Relaxed structures: Na2FeO4

In Na2FeO4, the spins of the Fe atoms were started parallel, alternating in sign from one plane of Fe to the next, or absent. Indices refer to the conventional cell of the ordered crystal (Cmcm). The atoms, the lattice and the sizes of the moments relaxed in each state.

Na2FeO4 (Cmcm), spins ferromagnetic, relaxed in PBE (VASP):
{"group": "Cmcm", "cell": {"a": 5.899, "b": 9.352, "c": 7.222}, "sites": [["Fe", "4c", 0, 0.1469, 0.75], ["Na", "4b", 0, 0.5, 0], ["Na", "4c", 0, 0.1811, 0.25], ["O", "8f", 0, 0.2498, 0.5638], ["O", "8g", 0.2304, 0.0422, 0.75]]}

Na2FeO4 (Cmcm), spins alternating (001) planes, relaxed in PBE (VASP):
{"group": "Cmcm", "cell": {"a": 5.896, "b": 9.349, "c": 7.217}, "sites": [["Fe", "4c", 0, 0.3532, 0.25], ["Na", "4a", 0, 0, 0], ["Na", "4c", 0, 0.319, 0.75], ["O", "8f", 0, 0.2504, 0.0636], ["O", "8g", 0.2304, 0.4581, 0.25]]}

Na2FeO4 (Cmcm), no spin, relaxed in PBE (VASP):
{"group": "Cmcm", "cell": {"a": 5.862, "b": 9.319, "c": 7.213}, "sites": [["Fe", "4c", 0, 0.1469, 0.25], ["Na", "4b", 0, 0.5, 0], ["Na", "4c", 0, 0.1815, 0.75], ["O", "8f", 0, 0.2491, 0.0627], ["O", "8g", 0.2317, 0.0417, 0.25]]}
